Relaxed structures: PdAu6Cu

One point defect at a time was put into PdAu6Cu: Au vacancy (next to 8 Au and 4 Cu); Cu interstitial; O interstitial. The perfect cell has 32 atoms. Its lattice was held, and the atoms relaxed.

PdAu6Cu (P4/mmm), relaxed in r2SCAN+rVV10:
{"group": "P4/mmm", "cell": {"a": 4.024, "c": 8.006}, "sites": [["Au", "1c", 0.5, 0.5, 0], ["Au", "1d", 0.5, 0.5, 0.5], ["Au", "4i", 0, 0.5, 0.255], ["Cu", "1b", 0, 0, 0.5], ["Pd", "1a", 0, 0, 0]]}

A neutral Au vacancy (next to 8 Au and 4 Cu) in PdAu6Cu (P4/mmm), 32-atom cell, relaxed in r2SCAN:
{"group": "I4/mmm", "cell": {"a": 8.095, "c": 16.093}, "sites": [["Au", "2a", 0, 0, 0], ["Au", "4c", 0, 0.5, 0], ["Au", "4d", 0, 0.5, 0.25], ["Au", "4e", 0, 0, 0.2526], ["Au", "16n", 0, 0.2436, 0.383], ["Au", "16n", 0, 0.251, 0.1232], ["Cu", "8h", 0.2499, 0.2499, 0], ["Pd", "8f", 0.25, 0.25, 0.25]]}

A neutral Au vacancy (next to 8 Au and 4 Cu) in PdAu6Cu (P4/mmm), 32-atom cell, relaxed in PBEsol:
{"group": "I4/mmm", "cell": {"a": 8.015, "c": 15.961}, "sites": [["Au", "2a", 0, 0, 0], ["Au", "4c", 0, 0.5, 0], ["Au", "4d", 0, 0.5, 0.25], ["Au", "4e", 0, 0, 0.2523], ["Au", "16n", 0, 0.2441, 0.3823], ["Au", "16n", 0, 0.251, 0.1233], ["Cu", "8h", 0.2498, 0.2498, 0], ["Pd", "8f", 0.25, 0.25, 0.25]]}

A neutral Au vacancy (next to 8 Au and 4 Cu) in PdAu6Cu (P4/mmm), 32-atom cell, relaxed in r2SCAN+rVV10:
{"group": "I4/mmm", "cell": {"a": 8.048, "c": 16.011}, "sites": [["Au", "2a", 0, 0, 0], ["Au", "4c", 0, 0.5, 0], ["Au", "4d", 0, 0.5, 0.25], ["Au", "4e", 0, 0, 0.2525], ["Au", "16n", 0, 0.2436, 0.383], ["Au", "16n", 0, 0.251, 0.1232], ["Cu", "8h", 0.25, 0.25, 0.5], ["Pd", "8f", 0.25, 0.25, 0.25]]}

A neutral Cu interstitial in PdAu6Cu (P4/mmm), 32-atom cell, relaxed in r2SCAN:
{"group": "Immm", "cell": {"a": 8.095, "b": 8.095, "c": 16.093}, "sites": [["Au", "8k", 0.25, 0.25, 0.25], ["Au", "8l", 0, 0.2551, 0.1263], ["Au", "8l", 0, 0.275, 0.3662], ["Au", "8m", 0.2333, 0, 0.3883], ["Au", "8m", 0.2403, 0, 0.1284], ["Au", "8n", 0.2272, 0.2288, 0], ["Cu", "2a", 0, 0, 0], ["Cu", "2b", 0, 0.5, 0.5], ["Cu", "2d", 0, 0.5, 0], ["Cu", "4h", 0, 0.1343, 0.5], ["Pd", "4i", 0, 0, 0.2556], ["Pd", "4j", 0, 0.5, 0.239]]}

A neutral Cu interstitial in PdAu6Cu (P4/mmm), 32-atom cell, relaxed in PBEsol:
{"group": "Immm", "cell": {"a": 8.015, "b": 8.015, "c": 15.961}, "sites": [["Au", "8k", 0.25, 0.25, 0.25], ["Au", "8l", 0, 0.225, 0.1338], ["Au", "8l", 0, 0.245, 0.3738], ["Au", "8m", 0.2337, 0.5, 0.1125], ["Au", "8m", 0.2403, 0.5, 0.3715], ["Au", "8n", 0.2273, 0.2708, 0.5], ["Cu", "2a", 0, 0, 0], ["Cu", "2b", 0, 0.5, 0.5], ["Cu", "2c", 0, 0, 0.5], ["Cu", "4g", 0, 0.3657, 0], ["Pd", "4i", 0, 0, 0.2609], ["Pd", "4j", 0, 0.5, 0.2446]]}

A neutral Cu interstitial in PdAu6Cu (P4/mmm), 32-atom cell, relaxed in r2SCAN+rVV10:
{"group": "Immm", "cell": {"a": 8.048, "b": 8.048, "c": 16.011}, "sites": [["Au", "8k", 0.25, 0.25, 0.25], ["Au", "8l", 0, 0.225, 0.1336], ["Au", "8l", 0, 0.2447, 0.3738], ["Au", "8m", 0.2335, 0.5, 0.112], ["Au", "8m", 0.2401, 0.5, 0.3716], ["Au", "8n", 0.2275, 0.2712, 0.5], ["Cu", "2a", 0, 0, 0], ["Cu", "2b", 0, 0.5, 0.5], ["Cu", "2c", 0, 0, 0.5], ["Cu", "4g", 0, 0.366, 0], ["Pd", "4i", 0, 0, 0.2609], ["Pd", "4j", 0, 0.5, 0.2444]]}

A neutral O interstitial in PdAu6Cu (P4/mmm), 32-atom cell, relaxed in r2SCAN:
{"group": "Immm", "cell": {"a": 8.095, "b": 8.095, "c": 16.093}, "sites": [["Au", "4e", 0.25, 0.5, 0.5], ["Au", "4f", 0.2065, 0, 0.5], ["Au", "4i", 0, 0, 0.1208], ["Au", "4i", 0, 0, 0.3667], ["Au", "4j", 0, 0.5, 0.1382], ["Au", "4j", 0, 0.5, 0.3778], ["Au", "8m", 0.2483, 0, 0.2447], ["Au", "16o", 0.2474, 0.253, 0.1209], ["Cu", "4g", 0, 0.2465, 0], ["Cu", "4h", 0, 0.2612, 0.5], ["O", "2d", 0, 0.5, 0], ["Pd", "8l", 0, 0.2492, 0.2518]]}

A neutral O interstitial in PdAu6Cu (P4/mmm), 32-atom cell, relaxed in PBEsol:
{"group": "Immm", "cell": {"a": 8.015, "b": 8.015, "c": 15.961}, "sites": [["Au", "4e", 0.2497, 0.5, 0.5], ["Au", "4f", 0.21, 0, 0.5], ["Au", "4i", 0, 0, 0.1212], ["Au", "4i", 0, 0, 0.3677], ["Au", "4j", 0, 0.5, 0.1378], ["Au", "4j", 0, 0.5, 0.3778], ["Au", "8m", 0.2482, 0, 0.2449], ["Au", "16o", 0.2473, 0.253, 0.1214], ["Cu", "4g", 0, 0.2442, 0], ["Cu", "4h", 0, 0.2603, 0.5], ["O", "2d", 0, 0.5, 0], ["Pd", "8l", 0, 0.2491, 0.252]]}

A neutral O interstitial in PdAu6Cu (P4/mmm), 32-atom cell, relaxed in r2SCAN+rVV10:
{"group": "Immm", "cell": {"a": 8.048, "b": 8.048, "c": 16.011}, "sites": [["Au", "4e", 0.2498, 0.5, 0.5], ["Au", "4f", 0.2078, 0, 0.5], ["Au", "4i", 0, 0, 0.121], ["Au", "4i", 0, 0, 0.3671], ["Au", "4j", 0, 0.5, 0.1381], ["Au", "4j", 0, 0.5, 0.3779], ["Au", "8m", 0.2483, 0, 0.2447], ["Au", "16o", 0.2473, 0.2531, 0.1211], ["Cu", "4g", 0, 0.2456, 0], ["Cu", "4h", 0, 0.2608, 0.5], ["O", "2d", 0, 0.5, 0], ["Pd", "8l", 0, 0.2491, 0.2519]]}
